Relaxed structures: ZrSSe

One point defect at a time was put into ZrSSe: Se-on-S antisite; Se vacancy. The perfect cell has 24 atoms. Its lattice was held, and the atoms relaxed.

A neutral Se-on-S antisite in ZrSSe (P-6m2), 24-atom cell, relaxed in PBE+D3(BJ) (VASP):
{"group": "P3m1", "cell": {"a": 7.199, "c": 12.247}, "sites": [["S", "1a", 0, 0, 0.8696], ["S", "3d", 0.0113, 0.5056, 0.126], ["S", "3d", 0.5055, 0.0109, 0.8732], ["Se", "1a", 0, 0, 0.1326], ["Se", "1c", "2/3", "1/3", 0.3589], ["Se", "1c", "2/3", "1/3", 0.6375], ["Se", "3d", 0.1645, 0.3291, 0.3629], ["Se", "3d", 0.1694, 0.3387, 0.6408], ["Zr", "1a", 0, 0, 0.512], ["Zr", "1c", "2/3", "1/3", 0.0188], ["Zr", "3d", 0.1682, 0.3364, 0.9902], ["Zr", "3d", 0.5001, 0.0002, 0.4971]]}

A neutral Se vacancy in ZrSSe (P-6m2), 24-atom cell, relaxed in PBE+D3(BJ) (VASP):
{"group": "P3m1", "cell": {"a": 7.199, "c": 12.247}, "sites": [["S", "1b", "1/3", "2/3", 0.1313], ["S", "1b", "1/3", "2/3", 0.8788], ["S", "3d", 0.3253, 0.1627, 0.1266], ["S", "3d", 0.3393, 0.1696, 0.8731], ["Se", "1a", 0, 0, 0.596], ["Se", "3d", 0.0014, 0.5007, 0.3588], ["Se", "3d", 0.0054, 0.5027, 0.646], ["Zr", "1a", 0, 0, 0.9867], ["Zr", "1b", "1/3", "2/3", 0.4997], ["Zr", "3d", 0.3733, 0.1867, 0.505], ["Zr", "3d", 0.5001, 0.0002, 0.006]]}
